Relaxed structures: KLaTi2O6

In KLaTi2O6, one O atom in 18 (site 3 of 3) was replaced by N or F. All runs used one cell of 30 atoms, in which the atoms and the lattice relaxed.

N substituting for O (site 3 of 3) in KLaTi2O6 (Amm2), 1 in 18, spin-polarized, relaxed in PBE (VASP):
{"group": "Amm2", "cell": {"a": 7.913, "b": 16.787, "c": 5.605}, "sites": [["K", "2b", 0.5, 0, 0.0008], ["K", "4e", 0.5, 0.1679, 0.5002], ["La", "2a", 0, 0, 0.016], ["La", "4d", 0, 0.168, 0.5116], ["N", "2b", 0.5, 0, 0.494], ["O", "2a", 0, 0, 0.469], ["O", "4d", 0, 0.1681, 0.9774], ["O", "4e", 0.5, 0.1665, 0.9916], ["O", "8f", 0.2262, 0.0835, 0.7365], ["O", "8f", 0.2286, 0.0846, 0.2363], ["O", "8f", 0.2298, 0.2499, 0.2344], ["Ti", "4c", 0.2513, 0, 0.5106], ["Ti", "8f", 0.2564, 0.1667, 0.0088]]}

F substituting for O (site 3 of 3) in KLaTi2O6 (Amm2), 1 in 18, spin-polarized, relaxed in PBE (VASP):
{"group": "Amm2", "cell": {"a": 7.941, "b": 16.717, "c": 5.575}, "sites": [["F", "2b", 0.5, 0, 0.4925], ["K", "2b", 0.5, 0, 0.994], ["K", "4e", 0.5, 0.1671, 0.4945], ["La", "2a", 0, 0, 0.9945], ["La", "4d", 0, 0.1721, 0.4951], ["O", "2a", 0, 0, 0.4965], ["O", "4d", 0, 0.1649, 0.9922], ["O", "4e", 0.5, 0.1667, 0.9948], ["O", "8f", 0.2261, 0.2499, 0.2442], ["O", "8f", 0.2298, 0.0825, 0.2451], ["O", "8f", 0.2317, 0.0826, 0.7429], ["Ti", "4c", 0.2377, 0, 0.4947], ["Ti", "8f", 0.2564, 0.1659, 0.9945]]}
